Relaxed structures: CaNi2P2

In CaNi2P2, every Ni atom was replaced by Ru or Pd. Each began in the structure of CaNi2P2, and the atoms and the lattice relaxed within its symmetry.

CaNi2P2 (I4/mmm), relaxed in PBE (VASP):
{"group": "I4/mmm", "cell": {"a": 3.92, "c": 9.361}, "sites": [["Ca", "2a", 0, 0, 0], ["Ni", "4d", 0, 0.5, 0.25], ["P", "4e", 0, 0, 0.3759]]}

CaRu2P2 (I4/mmm), relaxed in PBE (VASP):
{"group": "I4/mmm", "cell": {"a": 4.071, "c": 9.837}, "sites": [["Ca", "2a", 0, 0, 0], ["P", "4e", 0, 0, 0.3672], ["Ru", "4d", 0, 0.5, 0.25]]}

CaRu2P2 (I4/mmm), held on the lattice of CaNi2P2, relaxed in PBEsol (our DFT code):
{"group": "I4/mmm", "cell": {"a": 3.862, "c": 9.259}, "sites": [["Ca", "2a", 0, 0, 0], ["P", "4e", 0, 0, 0.377], ["Ru", "4d", 0, 0.5, 0.25]]}

CaRu2P2 (I4/mmm), held on the lattice of CaNi2P2, relaxed in PBE (VASP):
{"group": "I4/mmm", "cell": {"a": 3.92, "c": 9.361}, "sites": [["Ca", "2a", 0, 0, 0], ["P", "4e", 0, 0, 0.3761], ["Ru", "4d", 0, 0.5, 0.25]]}

CaRu2P2 (I4/mmm), held on the lattice of CaNi2P2, relaxed in r2SCAN (our DFT code):
{"group": "I4/mmm", "cell": {"a": 3.888, "c": 9.316}, "sites": [["Ca", "2a", 0, 0, 0], ["P", "4e", 0, 0, 0.3756], ["Ru", "4d", 0, 0.5, 0.25]]}
